Orthorhombic Li4MoCrO8 from first principles

The starting structure is that of Na2CrO4 (Cmcm), with Na replaced by Li and half of the Cr replaced by Mo in one ordered arrangement.

Method
PBEsol: plane-wave DFT (VASP), gave the structure
MACE-MPA-0: machine-learned potential, relaxed for itself
LAK: meta-GGA DFT (VASP), at the PBEsol geometry

Computing times, on virtual CPUs of a shared server
Method | k-points | One run
PBEsol (VASP) | 4×5×5 | 4.4 min on 1 CPU
LAK (VASP) | 4×5×5 | 3.9 min on 2 CPUs
MACE-MPA-0 | n/a | under 1 s on 1 CPU
One run is the wall time to compute the 14-atom cell from scratch, at fixed geometry with those k-points, plus any analysis of its bands, orbitals and charges, which differs between methods.

The properties listed below are for a state with no moment on Cr.

Structure
The crystal is orthorhombic (Amm2). Its primitive cell in POSCAR format:
Li4MoCrO8
1.0
0 6.3002 0
2.9035 0 -4.271
-2.9035 0 -4.271
Li O Cr Mo
4 8 1 1
Direct
0.5 0.1707 0.1707
0 0.8347 0.8347
0.7505 0.5017 0.5017
0.2495 0.5017 0.5017
0.2134 0.2529 0.2529
0.7295 0.7372 0.7372
0.2705 0.7372 0.7372
0.7866 0.2529 0.2529
0.5 0.2243 0.7424
0 0.7977 0.2498
0.5 0.7424 0.2243
0 0.2498 0.7977
0 0.1422 0.1422
0.5 0.8545 0.8545

Cr has 4 O at 1.64 to 1.66 Å; Mo has 4 O at 1.76 to 1.78 Å.

Properties
Property | Method and value
Band gap (eV) | PBEsol gives 2.74, LAK gives 3.06
Formation energy (eV/atom) | PBEsol gives −2.114
Volume per atom (Å³) | PBEsol gives 11.16, MACE-MPA-0 gives 11.93
Bulk modulus (GPa) | MACE-MPA-0 gives 49
Harmonic-mean hole mass (m_e) | PBEsol gives 2.51

In PBEsol the gap is indirect; the valence edge is mainly O p; the conduction edge is mainly Cr d and O p.

Stability
At 0 K, MACE-MPA-0 finds no imaginary vibration in a supercell of 56 atoms.